Relaxed structures: Ga5AlAs6

Biaxial strain was applied to Ga5AlAs6 in the (001) plane. Positive strain is tensile. The atoms and the rest of the lattice relaxed, so that the only stress is the imposed one.

Ga5AlAs6 (C222), relaxed in PBE (GPAW):
{"group": "C222", "cell": {"a": 5.763, "b": 17.285, "c": 5.763}, "sites": [["Al", "2c", 0, 0.5, 0.5], ["As", "4k", 0.25, 0.25, 0.2499], ["As", "8l", 0.2489, 0.4171, 0.7489], ["Ga", "2a", 0, 0, 0], ["Ga", "4g", 0, 0.3335, 0], ["Ga", "4h", 0, 0.1666, 0.5]]}

Ga5AlAs6 (C222), -2% biaxial strain in the (001) plane, relaxed in PBE (GPAW):
{"group": "C222", "cell": {"a": 5.648, "b": 16.939, "c": 5.865}, "sites": [["Al", "2c", 0, 0.5, 0.5], ["As", "4k", 0.25, 0.25, 0.2501], ["As", "8l", 0.2488, 0.4171, 0.7491], ["Ga", "2a", 0, 0, 0], ["Ga", "4g", 0, 0.3334, 0], ["Ga", "4h", 0, 0.1665, 0.5]]}

Ga5AlAs6 (C222), -1% biaxial strain in the (001) plane, relaxed in PBE (GPAW):
{"group": "C222", "cell": {"a": 5.706, "b": 17.112, "c": 5.814}, "sites": [["Al", "2c", 0, 0.5, 0.5], ["As", "4k", 0.25, 0.25, 0.25], ["As", "8l", 0.2488, 0.4171, 0.749], ["Ga", "2a", 0, 0, 0], ["Ga", "4g", 0, 0.3334, 0], ["Ga", "4h", 0, 0.1666, 0.5]]}

Ga5AlAs6 (C222), +1% biaxial strain in the (001) plane, relaxed in PBE (GPAW):
{"group": "C222", "cell": {"a": 5.821, "b": 17.458, "c": 5.712}, "sites": [["Al", "2c", 0, 0.5, 0.5], ["As", "4k", 0.25, 0.25, 0.2499], ["As", "8l", 0.249, 0.4171, 0.7487], ["Ga", "2a", 0, 0, 0], ["Ga", "4g", 0, 0.3335, 0], ["Ga", "4h", 0, 0.1666, 0.5]]}

Ga5AlAs6 (C222), +2% biaxial strain in the (001) plane, relaxed in PBE (GPAW):
{"group": "C222", "cell": {"a": 5.878, "b": 17.63, "c": 5.66}, "sites": [["Al", "2c", 0, 0.5, 0.5], ["As", "4k", 0.25, 0.25, 0.2498], ["As", "8l", 0.249, 0.4171, 0.7486], ["Ga", "2a", 0, 0, 0], ["Ga", "4g", 0, 0.3335, 0], ["Ga", "4h", 0, 0.1667, 0.5]]}

Ga5AlAs6 (C222), +2% biaxial strain in the (001) plane, other dimensions held, relaxed in PBE (GPAW):
{"group": "C222", "cell": {"a": 5.878, "b": 17.63, "c": 5.763}, "sites": [["Al", "2c", 0, 0.5, 0.5], ["As", "4k", 0.25, 0.25, 0.2499], ["As", "8l", 0.249, 0.4171, 0.7487], ["Ga", "2a", 0, 0, 0], ["Ga", "4g", 0, 0.3335, 0], ["Ga", "4h", 0, 0.1666, 0.5]]}
